Crystal record: NbCoCuIn (F-43m)

The starting structure is a calculated one from the Open Quantum Materials Database.

Method
The geometry is from r2SCAN (our DFT code, 500 eV cutoff) under symmetry constraints. Single-point runs followed with the hybrid HSE06 (our DFT code) and the hybrid HISS+SOC (our DFT code). Values from PBEsol (our DFT code) follow a separate relaxation.

Computing times, on virtual CPUs of a shared AMD EPYC server
Method | k-points | One run
r2SCAN (our DFT code) | 9×9×9 | 30 s on 1 CPU
r2SCAN (VASP) | 9×9×9 | not given
PBEsol (our DFT code) | 9×9×9 | 19 s on 1 CPU
SCAN+rVV10 (VASP) | 9×9×9 | not given
r2SCAN+rVV10 (our DFT code) | 9×9×9 | 15 s on 1 CPU
HSE06 (our DFT code) | 4×4×4 | 31 s on 1 CPU
HISS+SOC (our DFT code) | 4×4×4 | 94 s on 2 CPUs
HSE06 (VASP) | 4×4×4 | not given
One run is the wall time to compute the 4-atom cell from scratch, at fixed geometry with those k-points, plus any analysis of its bands, orbitals and charges, which differs between methods. Semilocal runs correct the energies, forces and stresses of HSE06 (our DFT code), HISS+SOC (our DFT code) and HSE06 (VASP) for a coarse k-mesh, and a single run's time leaves them out.

The properties listed below are for a state with no moment on Co. HISS is a doubly range-separated hybrid on PBE, with exact exchange only at middle range. The HSE06 k-mesh is coarse, which can put its gap about 0.1 eV off.

Structure
Cubic, F-43m (No. 216), with a = 6.165 Å
Co 4c (1/4, 1/4, 1/4)
Cu 4d (1/4, 1/4, 3/4)
Nb 4a (0, 0, 0)
In 4b (0, 0, 1/2)

Properties
Property | Method and value
Band gap (eV) | r2SCAN gives 0.15, HSE06 gives 0.33, PBEsol gives 0.12, HISS+SOC gives 0.23
Formation energy (eV/atom) | r2SCAN gives −0.002, PBEsol gives −0.052
Volume per atom (Å³) | r2SCAN gives 14.65, PBEsol gives 14.42
Bulk modulus (GPa) | PBEsol gives 180
Harmonic-mean electron mass (m_e) | HSE06 gives 0.900
Shear modulus (GPa) | PBEsol gives 47
Debye temperature from elasticity (K) | PBEsol gives 307
Highest TO phonon at Γ (cm⁻¹) | PBEsol gives 202

Stability
At 0 K, PBEsol finds no imaginary vibration at the zone centre.